Relaxed structures: SiC7

In SiC7, a fraction x of the Si atoms was replaced by Ge. Every composition used one cell of 16 atoms with 2 of these sites, and the atoms and the lattice relaxed.

SiC7 (Amm2), relaxed in PBE (Quantum ESPRESSO):
{"group": "Amm2", "cell": {"a": 2.671, "b": 5.404, "c": 7.689}, "sites": [["C", "2a", 0, 0, 0.3707], ["C", "2b", 0.5, 0, 0.0221], ["C", "2b", 0.5, 0, 0.497], ["C", "4d", 0, 0.231, 0.2415], ["C", "4e", 0.5, 0.2414, 0.1259], ["Si", "2a", 0, 0, 0.8754]]}

GeC7 (Amm2), relaxed in PBE (Quantum ESPRESSO):
{"group": "Amm2", "cell": {"a": 2.704, "b": 5.508, "c": 7.832}, "sites": [["C", "2a", 0, 0, 0.028], ["C", "2a", 0, 0, 0.4951], ["C", "2b", 0.5, 0, 0.3693], ["C", "4d", 0, 0.2358, 0.1271], ["C", "4e", 0.5, 0.225, 0.2399], ["Ge", "2b", 0.5, 0, 0.8737]]}
